Tetragonal Tl2Pb2Cl3I3 from first principles

This crystal was derived from Cs2Pb2Cl3I3 (P-4m2; itself made from CsPbI3 by substitution) by replacing Cs by Tl.

PBE: plane-wave DFT (Quantum ESPRESSO), gave the structure
HSE06@PBE: hybrid DFT (GPAW), at the PBE geometry
PET-MAD-S 1.6: machine-learned potential, relaxed for itself

Computing times, on virtual CPUs of a shared server
Method | k-points | One run
PBE (Quantum ESPRESSO) | 4×4×2 | 3.3 min on 1 CPU
SCAN (VASP) | 4×4×2 | not given
HSE06@PBE (GPAW) | 3×3×1 | not given
PET-MAD-S 1.6 | n/a | under 1 s on 1 CPU
One run is the wall time to compute the 10-atom cell from scratch, at fixed geometry with those k-points, plus any analysis of its bands, orbitals and charges, which differs between methods.

A machine-learned potential finds that this structure, once disturbed, distorts and gains at least 107 meV per atom. The HSE06@PBE k-mesh misses a band edge, which was reached by a step of 0.21 eV along the PBE bands. Spin-orbit coupling is left out of the properties listed below, though the crystal holds I, Pb and Tl. The formation energy's elemental references include the I2 molecule. In PBE, the conduction edge lies off the points of symmetry and was only roughly located, which at times puts the electron mass 10% or more off. A review of the runs doubts the band gap from HSE06@PBE (GPAW), as the step to a band edge, which was taken from another method's bands, may not hold here.

data_Tl2Pb2Cl3I3
_symmetry_space_group_name_H-M 'P-4m2'
_symmetry_Int_Tables_number 115
_cell_length_a 5.882
_cell_length_b 5.882
_cell_length_c 12.519
_cell_angle_alpha 90
_cell_angle_beta 90
_cell_angle_gamma 90
loop_
_atom_site_label
_atom_site_fract_x
_atom_site_fract_y
_atom_site_fract_z
Cl1 0.5 0 0.3239
Cl2 0 0 0.5
I1 0 0.5 0.2039
I2 0 0 0
Tl1 0.5 0.5 0
Tl2 0.5 0.5 0.5
Pb1 0 0 0.2776

At 0 K, PET-MAD-S 1.6 finds it unstable, with imaginary vibration at the zone centre (down to 58i cm⁻¹).

Property | PBE | HSE06@PBE | PET-MAD-S 1.6
Band gap (eV) | 2.08 | 2.76 | n/a
Formation energy (eV/atom) | −0.850 | n/a | −0.963
Volume per atom (Å³) | 43.31 | n/a | 42.07
Harmonic-mean electron mass (m_e) | 0.351 | n/a | n/a

In PBE the gap is indirect; the valence edge is mainly I p; the conduction edge is mainly Pb p.